Relaxed structures: MgLaLuO4

In MgLaLuO4, every Lu atom was replaced by Al, Sc or Y. Each began in the structure of MgLaLuO4, and the atoms and the lattice relaxed within its symmetry.

MgLaAlO4 (Aem2), unstable to distortion according to a learned potential, relaxed in PBEsol (VASP):
{"group": "Aem2", "cell": {"a": 5.205, "b": 5.549, "c": 12.598}, "sites": [["Al", "4c", 0.179, 0.25, 0.4062], ["La", "4c", 0.3005, 0.25, 0.0733], ["Mg", "4c", 0.3025, 0.25, 0.7759], ["O", "4a", 0, 0, 0.3442], ["O", "4b", 0.5, 0, 0.1951], ["O", "4c", 0.1394, 0.25, 0.5473], ["O", "4c", 0.487, 0.25, 0.908]]}

MgLaScO4 (Aem2), unstable to distortion according to a learned potential, relaxed in PBEsol (VASP):
{"group": "Aem2", "cell": {"a": 5.485, "b": 5.445, "c": 11.699}, "sites": [["La", "4c", 0.2546, 0.25, 0.3996], ["Mg", "4c", 0.2547, 0.25, 0.7359], ["O", "4a", 0, 0, 0.1997], ["O", "4b", 0.5, 0, 0.2781], ["O", "4c", 0.1703, 0.25, 0.947], ["O", "4c", 0.3868, 0.25, 0.5765], ["Sc", "4c", 0.2536, 0.25, 0.1131]]}

MgLaYO4 (Aem2), unstable to distortion according to a learned potential, relaxed in r2SCAN (VASP):
{"group": "Aem2", "cell": {"a": 5.58, "b": 5.428, "c": 12.023}, "sites": [["La", "4c", 0.2428, 0.25, 0.3929], ["Mg", "4c", 0.2489, 0.25, 0.7436], ["O", "4a", 0, 0, 0.2211], ["O", "4b", 0.5, 0, 0.2654], ["O", "4c", 0.1846, 0.25, 0.9364], ["O", "4c", 0.3398, 0.25, 0.5743], ["Y", "4c", 0.2692, 0.25, 0.1164]]}

MgLaYO4 (Aem2), unstable to distortion according to a learned potential, relaxed in PBEsol (VASP):
{"group": "Aem2", "cell": {"a": 5.572, "b": 5.411, "c": 11.921}, "sites": [["La", "4c", 0.2423, 0.25, 0.3927], ["Mg", "4c", 0.2487, 0.25, 0.7447], ["O", "4a", 0, 0, 0.2198], ["O", "4b", 0.5, 0, 0.2668], ["O", "4c", 0.1816, 0.25, 0.9362], ["O", "4c", 0.3426, 0.25, 0.5738], ["Y", "4c", 0.2687, 0.25, 0.116]]}

MgLaScO4 (Aem2), held on the lattice of MgLaLuO4, relaxed in r2SCAN (VASP):
{"group": "Aem2", "cell": {"a": 5.567, "b": 5.415, "c": 11.91}, "sites": [["La", "4c", 0.2541, 0.25, 0.4], ["Mg", "4c", 0.2567, 0.25, 0.7323], ["O", "4a", 0, 0, 0.2008], ["O", "4b", 0.5, 0, 0.2771], ["O", "4c", 0.1687, 0.25, 0.9501], ["O", "4c", 0.3857, 0.25, 0.5762], ["Sc", "4c", 0.2553, 0.25, 0.1135]]}

MgLaScO4 (Aem2), held on the lattice of MgLaLuO4, relaxed in PBEsol (VASP):
{"group": "Aem2", "cell": {"a": 5.56, "b": 5.405, "c": 11.812}, "sites": [["La", "4c", 0.2547, 0.25, 0.4004], ["Mg", "4c", 0.2567, 0.25, 0.734], ["O", "4a", 0, 0, 0.1985], ["O", "4b", 0.5, 0, 0.28], ["O", "4c", 0.1665, 0.25, 0.9486], ["O", "4c", 0.3898, 0.25, 0.5763], ["Sc", "4c", 0.2521, 0.25, 0.1122]]}
